Rh6IrPt (P4/nmm)

This crystal was built from Rh3Pt (I4/mmm) by making a 2 + 2 superlattice of Pt and Ir (001) planes.

How was it computed?
We optimised the atoms and lattice with plane-wave r2SCAN in VASP, keeping the symmetry. We then ran HLE17 (VASP) on the result. For comparison we relaxed it with the machine-learned potential PET-MAD-S 1.6.

Computing times, on virtual CPUs of a shared Intel Xeon server
Method | k-points | One run
r2SCAN (VASP) | 9×9×2 | 3.3 min on 8 CPUs
HLE17 (VASP) | 9×9×2 | 6.7 min on 4 CPUs
PET-MAD-S 1.6 | n/a | under 1 s on 1 CPU
One run is the wall time to compute the 16-atom cell from scratch, at fixed geometry with those k-points, plus any analysis of its bands, orbitals and charges, which differs between methods.

HLE17 is the meta-GGA TPSS with its exchange raised by a quarter and its correlation halved, for band gaps. The density of states is a broadened average over interpolated bands, and can be 20% or more from the value at the Fermi level itself.

Where are the atoms?
The crystal is tetragonal (P4/nmm). Its primitive cell in POSCAR format:
Rh6IrPt
1.0
0 -3.8281 0
-3.8281 0 0
0 0 -15.3029
Rh Ir Pt
12 2 2
Direct
0 0 0.0003
0 0 0.4997
0.5 0.5 0.2503
0.5 0.5 0.7497
0.5 0 0.875
0.5 0 0.375
0 0.5 0.1221
0 0.5 0.6279
0 0.5 0.875
0 0.5 0.375
0.5 0 0.1221
0.5 0 0.6279
0.5 0.5 0.999
0 0 0.751
0.5 0.5 0.5013
0 0 0.2487

What is known of its stability?
At 0 K, PET-MAD-S 1.6 finds no imaginary vibration in a supercell of 64 atoms.

What does the calculation predict?
Property | r2SCAN | PET-MAD-S 1.6 | HLE17
Formation energy (eV/atom) | −0.020 | −0.038 | n/a
Volume per atom (Å³) | 14.02 | 13.99 | n/a
Bulk modulus (GPa) | n/a | 256 | n/a
Density of states within 0.4 eV of E_F (states/eV per atom) | 1.36 | n/a | 1.60

It has no band gap in r2SCAN, and the states at the Fermi level are mainly Rh d. The hybrid HSE06 in the program VASP has no result, as it failed a test of convergence.